Relaxed structures: MgWO4

The amount of Co in MgWO4 was varied, by putting it in place of one W atom in cells of 48 and 24 atoms. In each cell the atoms and the lattice relaxed.

Co substituting for W in MgWO4 (P2/c), 12.5% Co, spin-polarized, relaxed in HSE06:
{"group": "C2", "cell": {"a": 13.471, "b": 11.32, "c": 9.342, "beta": 133.09}, "sites": [["Co", "2a", 0, 0.69, 0], ["Mg", "4c", 0.0009, 0.9643, 0.7493], ["Mg", "4c", 0.0022, 0.4612, 0.2523], ["Mg", "4c", 0.2459, 0.788, 0.4909], ["Mg", "4c", 0.2481, 0.289, 0.9976], ["O", "4c", 0.0698, 0.8136, 0.4373], ["O", "4c", 0.0702, 0.8021, 0.9481], ["O", "4c", 0.0741, 0.3141, 0.9456], ["O", "4c", 0.0765, 0.3152, 0.4489], ["O", "4c", 0.0882, 0.5723, 0.9812], ["O", "4c", 0.0934, 0.0717, 0.9858], ["O", "4c", 0.0939, 0.5727, 0.4867], ["O", "4c", 0.0944, 0.0727, 0.4861], ["O", "4c", 0.1534, 0.1797, 0.7627], ["O", "4c", 0.1564, 0.1796, 0.2641], ["O", "4c", 0.1572, 0.6807, 0.7639], ["O", "4c", 0.158, 0.6773, 0.26], ["O", "4c", 0.1727, 0.9377, 0.2992], ["O", "4c", 0.1762, 0.4375, 0.8043], ["O", "4c", 0.1779, 0.4352, 0.3074], ["O", "4c", 0.1792, 0.9415, 0.8097], ["W", "2a", 0, 0.2169, 0], ["W", "2b", 0, 0.2179, 0.5], ["W", "2b", 0, 0.7163, 0.5], ["W", "4c", 0.2477, 0.5378, 0.2519], ["W", "4c", 0.2492, 0.0354, 0.2494]]}

Co substituting for W in MgWO4 (P2/c), 12.5% Co, spin-polarized, relaxed in PBEsol:
{"group": "C2", "cell": {"a": 13.458, "b": 11.302, "c": 9.362, "beta": 133.22}, "sites": [["Co", "2a", 0, 0.7037, 0], ["Mg", "4c", 0.0006, 0.9629, 0.2512], ["Mg", "4c", 0.0017, 0.4617, 0.2508], ["Mg", "4c", 0.2467, 0.7886, 0.4937], ["Mg", "4c", 0.2482, 0.7883, 0.0001], ["O", "4c", 0.0696, 0.8029, 0.9504], ["O", "4c", 0.0716, 0.8149, 0.4402], ["O", "4c", 0.0757, 0.3151, 0.9465], ["O", "4c", 0.0762, 0.316, 0.4476], ["O", "4c", 0.0891, 0.5743, 0.9825], ["O", "4c", 0.0927, 0.0718, 0.9845], ["O", "4c", 0.0938, 0.5724, 0.4857], ["O", "4c", 0.095, 0.0736, 0.4864], ["O", "4c", 0.1555, 0.1794, 0.765], ["O", "4c", 0.1568, 0.1788, 0.2651], ["O", "4c", 0.157, 0.6774, 0.2604], ["O", "4c", 0.1575, 0.679, 0.7649], ["O", "4c", 0.1729, 0.9356, 0.301], ["O", "4c", 0.1754, 0.4358, 0.8045], ["O", "4c", 0.177, 0.434, 0.306], ["O", "4c", 0.1775, 0.9394, 0.8102], ["W", "2a", 0, 0.2173, 0], ["W", "2b", 0, 0.2176, 0.5], ["W", "2b", 0, 0.7159, 0.5], ["W", "4c", 0.2468, 0.5366, 0.2479], ["W", "4c", 0.2489, 0.0341, 0.2489]]}

Co substituting for W in MgWO4 (P2/c), 12.5% Co, spin-polarized, relaxed in r2SCAN:
{"group": "C2", "cell": {"a": 13.461, "b": 11.309, "c": 9.343, "beta": 133.17}, "sites": [["Co", "2a", 0, 0.702, 0], ["Mg", "4c", 0.0001, 0.9638, 0.2516], ["Mg", "4c", 0.0017, 0.4613, 0.251], ["Mg", "4c", 0.2466, 0.789, 0.4933], ["Mg", "4c", 0.2494, 0.7887, 0.0002], ["O", "4c", 0.0706, 0.8016, 0.9528], ["O", "4c", 0.0713, 0.8147, 0.4394], ["O", "4c", 0.0757, 0.3151, 0.9468], ["O", "4c", 0.0768, 0.3162, 0.4486], ["O", "4c", 0.0887, 0.5738, 0.9821], ["O", "4c", 0.0931, 0.0714, 0.9847], ["O", "4c", 0.094, 0.572, 0.4859], ["O", "4c", 0.0951, 0.0732, 0.4862], ["O", "4c", 0.1547, 0.18, 0.7647], ["O", "4c", 0.1565, 0.1792, 0.2649], ["O", "4c", 0.1572, 0.6797, 0.7647], ["O", "4c", 0.158, 0.6771, 0.2627], ["O", "4c", 0.1718, 0.9359, 0.2995], ["O", "4c", 0.1756, 0.4358, 0.8044], ["O", "4c", 0.1767, 0.4339, 0.3057], ["O", "4c", 0.1774, 0.9399, 0.8094], ["W", "2a", 0, 0.2177, 0], ["W", "2b", 0, 0.2184, 0.5], ["W", "2b", 0, 0.7165, 0.5], ["W", "4c", 0.2467, 0.5367, 0.249], ["W", "4c", 0.2489, 0.0337, 0.2492]]}

Co substituting for W in MgWO4 (P2/c), 12.5% Co, spin-polarized, relaxed in r2SCAN+rVV10:
{"group": "C2", "cell": {"a": 13.426, "b": 11.266, "c": 9.309, "beta": 133.17}, "sites": [["Co", "2a", 0, 0.7026, 0], ["Mg", "4c", 0, 0.9632, 0.2512], ["Mg", "4c", 0.0016, 0.4613, 0.2509], ["Mg", "4c", 0.2467, 0.789, 0.4935], ["Mg", "4c", 0.2492, 0.7888, 0.0002], ["O", "4c", 0.0707, 0.8026, 0.9528], ["O", "4c", 0.0717, 0.8152, 0.4397], ["O", "4c", 0.0761, 0.3157, 0.9471], ["O", "4c", 0.077, 0.3167, 0.4487], ["O", "4c", 0.0885, 0.5742, 0.9814], ["O", "4c", 0.0929, 0.0716, 0.984], ["O", "4c", 0.0938, 0.5721, 0.4852], ["O", "4c", 0.0949, 0.0733, 0.4855], ["O", "4c", 0.1549, 0.1797, 0.7654], ["O", "4c", 0.1567, 0.1791, 0.2657], ["O", "4c", 0.1574, 0.6795, 0.7655], ["O", "4c", 0.158, 0.6772, 0.263], ["O", "4c", 0.1715, 0.9352, 0.2993], ["O", "4c", 0.1752, 0.4353, 0.8041], ["O", "4c", 0.1763, 0.4333, 0.3054], ["O", "4c", 0.1771, 0.9392, 0.8093], ["W", "2a", 0, 0.218, 0], ["W", "2b", 0, 0.2185, 0.5], ["W", "2b", 0, 0.7167, 0.5], ["W", "4c", 0.2468, 0.5365, 0.2489], ["W", "4c", 0.2489, 0.0335, 0.2492]]}

Co substituting for W in MgWO4 (P2/c), 25% Co, spin-polarized, relaxed in HSE06:
24
Lattice="-4.5626 0 -4.9172 4.7335 0 -4.9282 -4.648 -5.6275 0.0055" pbc="T T T"
W -2.086 -3.781 -8.57
Mg 0.15 -0.929 -8.615
O -5.67 -4.869 -7.927
O -1.215 -2.201 -7.708
O -3.187 -3.381 -7.026
O 1.214 -0.671 -6.867
O -3.333 -0.793 -6.831
Mg -4.571 -4.624 -6.206
Co -2.217 -2.054 -6.151
O -1.102 -0.793 -5.471
O 3.648 -0.671 -5.446
O -1.248 -3.381 -5.275
O -5.858 -3.407 -5.221
O -3.219 -2.201 -4.593
O 1.405 -2.194 -4.64
O -3.489 -4.959 -4.431
O -8.061 -4.869 -4.363
W -2.349 -3.781 -3.731
Mg 0.064 -1.021 -3.692
O -5.678 -4.959 -2.942
O -1.277 -2.194 -2.744
O -3.31 -3.407 -2.152
Mg -4.597 -4.624 -1.167
W -2.303 -1.766 -1.228

Co substituting for W in MgWO4 (P2/c), 25% Co, spin-polarized, relaxed in PBEsol:
24
Lattice="-4.5755 0 -4.8792 4.7567 0 -4.8993 -4.6661 -5.6142 0.01" pbc="T T T"
Mg 0.159 -0.933 -8.556
W -2.118 -3.799 -8.501
O -5.661 -4.887 -7.844
O -1.205 -2.196 -7.64
O -3.185 -3.369 -6.981
O -3.319 -0.788 -6.792
O 1.234 -0.65 -6.833
Mg -4.581 -4.622 -6.129
Co -2.22 -1.907 -6.107
O -1.121 -0.788 -5.421
O 3.659 -0.65 -5.4
O -5.868 -3.381 -5.166
O -1.254 -3.369 -5.232
O -3.234 -2.196 -4.573
O 1.413 -2.206 -4.594
O -3.503 -4.972 -4.4
O -8.111 -4.887 -4.349
W -2.322 -3.799 -3.712
Mg 0.068 -1.026 -3.667
O -5.694 -4.972 -2.914
O -1.277 -2.206 -2.74
O -3.329 -3.381 -2.147
Mg -4.615 -4.622 -1.184
W -2.31 -1.764 -1.217

Co substituting for W in MgWO4 (P2/c), 25% Co, spin-polarized, relaxed in r2SCAN:
24
Lattice="-4.5661 0 -4.8919 4.7415 0 -4.9069 -4.6538 -5.6172 0.0075" pbc="T T T"
Mg 0.153 -0.921 -8.574
W -2.103 -3.798 -8.521
O -5.659 -4.881 -7.863
O -1.193 -2.2 -7.667
O -3.18 -3.373 -6.996
O -3.301 -0.8 -6.813
O 1.223 -0.651 -6.846
Mg -4.569 -4.618 -6.154
Co -2.217 -1.926 -6.12
O -1.134 -0.8 -5.428
O 3.65 -0.651 -5.41
O -5.854 -3.393 -5.184
O -1.255 -3.373 -5.245
O -3.241 -2.2 -4.574
O 1.404 -2.198 -4.609
O -3.496 -4.975 -4.414
O -8.084 -4.881 -4.363
W -2.331 -3.798 -3.72
Mg 0.066 -1.027 -3.675
O -5.68 -4.975 -2.92
O -1.273 -2.198 -2.74
O -3.322 -3.393 -2.15
Mg -4.607 -4.618 -1.18
W -2.305 -1.758 -1.221

Co substituting for W in MgWO4 (P2/c), 25% Co, spin-polarized, relaxed in r2SCAN+rVV10:
24
Lattice="-4.5523 0 -4.8811 4.7214 0 -4.8907 -4.6369 -5.5968 0.0048" pbc="T T T"
Mg 0.148 -0.92 -8.55
W -2.102 -3.788 -8.497
O -5.642 -4.872 -7.843
O -1.191 -2.189 -7.648
O -3.177 -3.357 -6.975
O -3.295 -0.785 -6.797
O 1.214 -0.644 -6.83
Mg -4.559 -4.606 -6.139
Co -2.213 -1.914 -6.105
O -1.13 -0.785 -5.413
O 3.634 -0.644 -5.39
O -5.831 -3.379 -5.173
O -1.248 -3.357 -5.235
O -3.234 -2.189 -4.563
O 1.391 -2.195 -4.594
O -3.487 -4.963 -4.408
O -8.057 -4.872 -4.358
W -2.323 -3.788 -3.713
Mg 0.063 -1.021 -3.664
O -5.66 -4.963 -2.911
O -1.264 -2.195 -2.735
O -3.316 -3.379 -2.147
Mg -4.588 -4.606 -1.18
W -2.297 -1.751 -1.219
